Trigonal Bi2S2ICl from first principles

This crystal was derived from BiSeI (P63mc) by making a 2 + 2 superlattice of I and Cl (0001) planes (on the ordered crystal's own axes), then replacing Se by S.

Method
The geometry is from HSE06+D3 (VASP, 450 eV cutoff) under symmetry constraints. Values from r2SCAN+D3(BJ) (VASP) follow a separate relaxation.

Computing times, on virtual CPUs of a shared Intel Xeon server
Method | k-points | One run
HSE06+D3 (VASP) | 4×4×1 | 6.1 min on 8 CPUs
r2SCAN+D3(BJ) (VASP) | 7×7×1 | 6.2 min on 1 CPU
r2SCAN-L (VASP) | 7×7×1 | 6 min on 1 CPU
DD-RSH-CAM (VASP) | 4×4×1 | 2.9 min on 12 CPUs
One run is the wall time to compute the 12-atom cell from scratch, at fixed geometry with those k-points, plus any analysis of its bands, orbitals and charges, which differs between methods. One run of DD-RSH-CAM (VASP) leaves out the run for its permittivity. Semilocal runs correct the energies, forces and stresses of HSE06+D3 (VASP) for a coarse k-mesh, and a single run's time leaves them out.

Spin-orbit coupling is left out of the properties listed below, though the crystal holds Bi and I. The formation energy's elemental references include the I2 molecule and the S8 molecule. HSE06+D3 (VASP): In tests on layered crystals, this functional mostly had a layer's own lattice within 1%, but put the layers 2 to 3% too far apart. The HSE06+D3 k-mesh is coarse, which can put its gap about 0.05 eV off.

Structure
The crystal is trigonal (P3m1). Its primitive cell in POSCAR format:
Bi2S2ICl
1.0
4.0857 0 0
-2.0429 3.5383 0
0 0 25.8165
S Cl I Bi
4 2 2 4
Direct
0.3333 0.6667 0.1974
0.3333 0.6667 0.6965
0.6667 0.3333 0.4317
0.6667 0.3333 0.9626
0 0 0.0813
0 0 0.3161
0 0 0.5683
0 0 0.8332
0.3333 0.6667 0.4839
0.3333 0.6667 0.0155
0.6667 0.3333 0.2503
0.6667 0.3333 0.7488

Properties
Method | Band gap (eV) | Formation energy (eV/atom) | Volume per atom (Å³)
HSE06+D3 | 1.55 | n/a | 31.10
r2SCAN+D3(BJ) | 1.22 | −0.695 | 30.36

In HSE06+D3 the gap is indirect; the conduction edge is mainly Bi p. Local-orbital LDA in the program SIESTA disagrees on the band gap, giving 0.75 eV. All-electron LDA in the program FLEUR disagrees on the band gap, giving 0.79 eV.

Experiment
A sample of this composition has been made, with a cell that fits Pnma (Schultz et al., 2014).

Stability
At 0 K, the machine-learned potential PET-MAD-S 1.6+D3(BJ) finds no imaginary vibration in a supercell of 48 atoms.